Relaxed structures: Ga2AsSb

Superlattices of Ga2AsSb and Al2AsSb were built with (10-10) interfaces. Each has n planes of Ga and then n of Al, and n was varied. Indices refer to the conventional cell of the ordered crystal (R3m). On the cubic axes of the simpler crystal in which As and Sb aren't told apart, (10-10) is of the type {211}. Each stands free: its atoms and lattice relaxed, so the two kinds of layer share one in-plane lattice. The two pure crystals are given unstrained, in the same structure.

AlGaAsSb (Pm), 1 + 1 superlattice, relaxed in PBE (VASP):
{"group": "Pm", "cell": {"a": 7.325, "b": 4.239, "c": 7.336, "beta": 109.32}, "sites": [["Al", "1a", 0.5054, 0, 0.5174], ["Al", "1a", 0.9942, 0, 0.9814], ["As", "1a", 0.8738, 0, 0.6234], ["As", "1b", 0.3766, 0.5, 0.6262], ["Ga", "1b", 0.005, 0.5, 0.5124], ["Ga", "1b", 0.4947, 0.5, 0.9868], ["Sb", "1a", 0.3751, 0, 0.1282], ["Sb", "1b", 0.8753, 0.5, 0.1243]]}

AlGaAsSb (Pm), 2 + 2 superlattice, relaxed in PBE (VASP):
{"group": "Pm", "cell": {"a": 8.487, "b": 4.239, "c": 11.956, "beta": 90.09}, "sites": [["Al", "1a", 0.0118, 0, 0.4951], ["Al", "1a", 0.988, 0, 0.0051], ["Al", "1b", 0.2374, 0.5, 0.2557], ["Al", "1b", 0.2614, 0.5, 0.7441], ["As", "1a", 0.2505, 0, 0.6253], ["As", "1a", 0.7495, 0, 0.1249], ["As", "1b", 0.5, 0.5, 0.8741], ["As", "1b", 0.9994, 0.5, 0.3764], ["Ga", "1a", 0.4914, 0, 0.5055], ["Ga", "1a", 0.509, 0, 0.9948], ["Ga", "1b", 0.7404, 0.5, 0.755], ["Ga", "1b", 0.7579, 0.5, 0.2458], ["Sb", "1a", 0.2504, 0, 0.1245], ["Sb", "1a", 0.7517, 0, 0.6247], ["Sb", "1b", 0.0018, 0.5, 0.874], ["Sb", "1b", 0.4995, 0.5, 0.3751]]}
